Mn3Si2 (R-3m)

Mn3Si2 was derived from Fe3Sn2 (R-3m) by replacing Sn by Si, then replacing Fe by Mn.

How was it computed?
The geometry is from PBEsol (VASP, 500 eV cutoff) under symmetry constraints. Single-point runs followed with SCAN+rVV10 (VASP). Values from the machine-learned potential SevenNet-l3i5 follow a separate relaxation.

Computing times, on virtual CPUs of a shared Intel Xeon server
Method | k-points | One run
PBEsol (VASP) | 7×7×7 | not given
SCAN+rVV10 (VASP) | 7×7×7 | not given
r2SCAN (GPAW) | 7×7×7 | 8.3 min on 8 CPUs
SevenNet-l3i5 | n/a | under 1 s on 1 CPU
PBEsol+DMFT (w2dynamics) | 8×8×8 | not given
One run is the wall time to compute the 10-atom cell from scratch, at fixed geometry with those k-points, plus any analysis of its bands, orbitals and charges, which differs between methods. DMFT's k-points and times are for primitive cells, which can have fewer atoms, and one run covers its bands and all the iterations of its loop.

The formation energy's elemental references include antiferromagnetic fcc Mn. The anisotropy is the energy with the spins across an axis, as a mean over such directions, less that with them along it. Here that axis is the crystal's main axis of symmetry. It is the spin-orbit part alone, with no dipolar or shape energy, for a perfectly ordered crystal at 0 K, from the magnetic force theorem on a finer k-mesh than the one listed (in the first method, 15×15×15). In tests on 17 metals, PBEsol gave the measured sign for 16, but came within a factor of two for only 10. SCAN+rVV10 is the meta-GGA SCAN with nonlocal correlation for dispersion forces. The spins were started parallel, and another order may lie lower.

What does the calculation predict?
Method | Formation energy (eV/atom) | Spin moment per atom (μB) | Volume per atom (Å³) | Magnetocrystalline anisotropy (positive for an easy axis), in meV/atom
PBEsol | −0.312 | 0.59 | 12.22 | −0.045
SevenNet-l3i5 | −0.340 | n/a | 12.90 | n/a
SCAN+rVV10 | n/a | 1.04 | n/a | n/a

It has no band gap in PBEsol, and the states at the Fermi level are mainly Mn d. Dynamical mean-field theory (PBEsol+DMFT in w2dynamics; U = 6 eV and J = 0.76 eV on Mn d) describes the paramagnet at 600 K. Such results depend on U and J. The paramagnet is a metal whose quasiparticles are damped, so its mass enhancement is rough. It has a mass enhancement of 2.3 and unscreened d moments of up to 1.0 μB.

What is known of its stability?
At 0 K, PBEsol finds no imaginary vibration at the zone centre.

Where are the atoms?
The crystal is trigonal, R-3m (No. 166, hexagonal axes), with a = 4.899 Å, c = 17.642 Å. Its sites are Mn 18h (0.0018, 0.5009, 0.1094); Si 6c (0, 0, 0.1097), 6c (0, 0, 0.3340).